Relaxed structures: K6Si2O7

A uniaxial stress strained K6Si2O7 along [010]. Positive strain is tensile. The atoms and the rest of the lattice relaxed, so that the only stress is the imposed one.

K6Si2O7 (P21/c), +0.8% uniaxial strain along [010], relaxed in r2SCAN:
{"group": "P2_1/c", "cell": {"a": 6.422, "b": 8.942, "c": 10.827, "beta": 124.95}, "sites": [["K", "4e", 0.0286, 0.1489, 0.9144], ["K", "4e", 0.208, 0.5255, 0.9543], ["K", "4e", 0.3972, 0.217, 0.7775], ["O", "2b", 0.5, 0, 0], ["O", "4e", 0.0707, 0.6577, 0.3704], ["O", "4e", 0.2612, 0.5819, 0.2116], ["O", "4e", 0.4949, 0.2162, 0.565], ["Si", "4e", 0.3257, 0.6354, 0.3734]]}

K6Si2O7 (P21/c), +0.8% uniaxial strain along [010], relaxed in PBEsol:
{"group": "P2_1/c", "cell": {"a": 6.4, "b": 8.91, "c": 10.817, "beta": 124.73}, "sites": [["K", "4e", 0.0325, 0.1489, 0.9156], ["K", "4e", 0.2085, 0.5267, 0.9559], ["K", "4e", 0.3981, 0.2157, 0.7771], ["O", "2b", 0.5, 0, 0], ["O", "4e", 0.0692, 0.6593, 0.373], ["O", "4e", 0.2572, 0.5831, 0.2105], ["O", "4e", 0.4938, 0.2142, 0.5645], ["Si", "4e", 0.324, 0.6368, 0.3736]]}

K6Si2O7 (P21/c), +1.6% uniaxial strain along [010], relaxed in r2SCAN:
{"group": "P2_1/c", "cell": {"a": 6.409, "b": 9.012, "c": 10.798, "beta": 125.03}, "sites": [["K", "4e", 0.0279, 0.1488, 0.9143], ["K", "4e", 0.2092, 0.5247, 0.9539], ["K", "4e", 0.3972, 0.2165, 0.7774], ["O", "2b", 0.5, 0, 0], ["O", "4e", 0.069, 0.6563, 0.3694], ["O", "4e", 0.2615, 0.5818, 0.2108], ["O", "4e", 0.4956, 0.2177, 0.5649], ["Si", "4e", 0.3252, 0.6346, 0.3731]]}

K6Si2O7 (P21/c), +1.6% uniaxial strain along [010], relaxed in PBEsol:
{"group": "P2_1/c", "cell": {"a": 6.388, "b": 8.981, "c": 10.789, "beta": 124.82}, "sites": [["K", "4e", 0.0321, 0.1489, 0.9157], ["K", "4e", 0.2095, 0.5259, 0.9555], ["K", "4e", 0.3982, 0.2152, 0.7771], ["O", "2b", 0.5, 0, 0], ["O", "4e", 0.0676, 0.6579, 0.3721], ["O", "4e", 0.2574, 0.583, 0.2098], ["O", "4e", 0.4945, 0.2156, 0.5642], ["Si", "4e", 0.3235, 0.6361, 0.3733]]}

K6Si2O7 (P21/c), +2.4% uniaxial strain along [010], relaxed in r2SCAN:
{"group": "P2_1/c", "cell": {"a": 6.398, "b": 9.083, "c": 10.767, "beta": 125.1}, "sites": [["K", "4e", 0.0277, 0.1489, 0.9147], ["K", "4e", 0.2102, 0.5233, 0.953], ["K", "4e", 0.3974, 0.2159, 0.7774], ["O", "2b", 0.5, 0, 0], ["O", "4e", 0.0668, 0.6542, 0.3679], ["O", "4e", 0.262, 0.5815, 0.21], ["O", "4e", 0.4971, 0.2192, 0.565], ["Si", "4e", 0.3245, 0.6337, 0.3725]]}

K6Si2O7 (P21/c), +2.4% uniaxial strain along [010], relaxed in PBEsol:
{"group": "P2_1/c", "cell": {"a": 6.377, "b": 9.051, "c": 10.755, "beta": 124.88}, "sites": [["K", "4e", 0.0318, 0.1489, 0.9161], ["K", "4e", 0.2104, 0.5245, 0.9546], ["K", "4e", 0.3984, 0.2149, 0.7773], ["O", "2b", 0.5, 0, 0], ["O", "4e", 0.0653, 0.6558, 0.3705], ["O", "4e", 0.2581, 0.5827, 0.2089], ["O", "4e", 0.496, 0.2171, 0.5643], ["Si", "4e", 0.3228, 0.6351, 0.3727]]}

K6Si2O7 (P21/c), +2.4% uniaxial strain along [010], other dimensions held, relaxed in r2SCAN:
{"group": "P2_1/c", "cell": {"a": 6.436, "b": 9.083, "c": 10.854, "beta": 124.88}, "sites": [["K", "4e", 0.029, 0.1489, 0.9141], ["K", "4e", 0.2105, 0.5252, 0.9555], ["K", "4e", 0.3969, 0.2161, 0.7767], ["O", "2b", 0.5, 0, 0], ["O", "4e", 0.0719, 0.6562, 0.3723], ["O", "4e", 0.26, 0.5819, 0.2122], ["O", "4e", 0.4956, 0.2191, 0.5643], ["Si", "4e", 0.3256, 0.6342, 0.3743]]}

K6Si2O7 (P21/c), +2.4% uniaxial strain along [010], other dimensions held, relaxed in PBEsol:
{"group": "P2_1/c", "cell": {"a": 6.413, "b": 9.051, "c": 10.844, "beta": 124.67}, "sites": [["K", "4e", 0.0331, 0.1489, 0.9156], ["K", "4e", 0.2108, 0.5266, 0.9572], ["K", "4e", 0.3979, 0.2148, 0.7765], ["O", "2b", 0.5, 0, 0], ["O", "4e", 0.0705, 0.658, 0.3749], ["O", "4e", 0.256, 0.5831, 0.2112], ["O", "4e", 0.4944, 0.217, 0.5637], ["Si", "4e", 0.3239, 0.6357, 0.3745]]}
